Monoclinic In3BN4 from first principles

This crystal was built from Al3BN4 (Pm; itself made from AlN by substitution) by replacing Al by In.

How was it computed?
VASP relaxed the cell in PBE, with PBE PAW potentials (B, N, In_d), a 520 eV cutoff, Gaussian smearing of 0.02 eV. That geometry also served for the hybrid HSE06 (VASP). A copy was also relaxed with the machine-learned potential PET-OMAD-S.

Computing times, on virtual CPUs of a shared server
Method | k-points | One run
PBE (VASP) | 5×7×4 | 1.8 min on 1 CPU
mBJ (VASP) | 5×7×4 | 10 min on 2 CPUs
HSE06 (VASP) | 3×4×2 | 7.4 min on 2 CPUs
PET-OMAD-S | n/a | under 1 s on 1 CPU
One run is the wall time to compute the 8-atom cell from scratch, at fixed geometry with those k-points, plus any analysis of its bands, orbitals and charges, which differs between methods.

A machine-learned potential finds that this structure, once disturbed, distorts and gains at least 157 meV per atom.

Where are the atoms?
data_In3BN4
_symmetry_space_group_name_H-M 'Pm'
_symmetry_Int_Tables_number 6
_cell_length_a 5.379
_cell_length_b 3.4
_cell_length_c 5.82
_cell_angle_alpha 90
_cell_angle_beta 91.16
_cell_angle_gamma 90
loop_
_atom_site_label
_atom_site_fract_x
_atom_site_fract_y
_atom_site_fract_z
B1 0.5198 0 0.6367
N1 0.7967 0 0.6724
N2 0.4002 0.5 0.7857
N3 0.8991 0.5 0.1684
N4 0.4058 0 0.3971
In1 0.9943 0.5 0.8185
In2 0.4983 0.5 0.1625
In3 0.0059 0 0.3586

What does the calculation predict?
Property | Method and value
Band gap (eV) | PBE gives 0.09, HSE06 gives 0.99
Formation energy (eV/atom) | PBE gives 0.122, PET-OMAD-S gives −0.009
Volume per atom (Å³) | PBE gives 13.30, PET-OMAD-S gives 12.80

The PBE gap is so narrow that the bands may be crossed or inverted. The hybrid HSE06@PBE in the program GPAW has no result, as it needs a gap in the underlying bands, and they have none.

What is known of its stability?
At 0 K, PET-OMAD-S finds it unstable, with imaginary vibration at the zone centre (down to 443i cm⁻¹). In PBE it is unstable against its elements.